Crystal record: CoNi2Pd (Cmmm)

This crystal was built from CoNi2Cu (Cmmm; itself made from Cu by substitution) by replacing Cu by Pd.

How was it computed?
VASP relaxed the cell in PBE, with PBE PAW potentials (Co, Ni, Pd), a 500 eV cutoff, Gaussian smearing of 0.1 eV. A copy was also relaxed with the machine-learned potential MACE-MPA-0.

Computing times, on virtual CPUs of a shared server
Method | k-points | One run
PBE (VASP) | 9×9×14 | 2.9 min on 2 CPUs
MACE-MPA-0 | n/a | under 1 s on 1 CPU
One run is the wall time to compute the 4-atom cell from scratch, at fixed geometry with those k-points, plus any analysis of its bands, orbitals and charges, which differs between methods.

The plasma energy is the unscreened one, from the bands' slopes on the Fermi surface, which was sampled on a fine grid of its own, and not on the k-mesh. It is not the plasmon's energy, which is shifted by transitions between bands. Among metals that have been measured, Drude fits to optical data mostly come within 10% of such values for simple and noble metals. They are up to about 40% lower for transition metals and their compounds, and lower still for strongly correlated ones. The mean over directions is a root mean square. Bulk CoNi2Pd was computed with parallel spins. At its relaxed geometry under PBE, the lower of two antiparallel starts ends about 55 meV per magnetic atom higher, and no other order was tried.

What does the calculation predict?
Property | Method and value
Formation energy (eV/atom) | PBE gives 0.067, MACE-MPA-0 gives 0.071
Spin moment per atom (μB) | PBE gives 0.86
Volume per atom (Å³) | PBE gives 12.16, MACE-MPA-0 gives 12.24
Drude plasma energy (mean over directions), in eV | PBE gives 5.90

It has no band gap in PBE, and the states at the Fermi level are mainly Ni d and Co d.

What is known of its stability?
At 0 K, MACE-MPA-0 finds no imaginary vibration in a supercell of 64 atoms. In PBE it is unstable against its elements.

Where are the atoms?
The crystal is orthorhombic (Cmmm). Its primitive cell in fractional coordinates:
a, b, c = 4.449, 4.449, 2.6 Å; α, β, γ = 90°, 90°, 109.14°
Co 0.5 0.5 0.5
Ni 0 0.5 0
Ni 0.5 0 0
Pd 0 0 0.5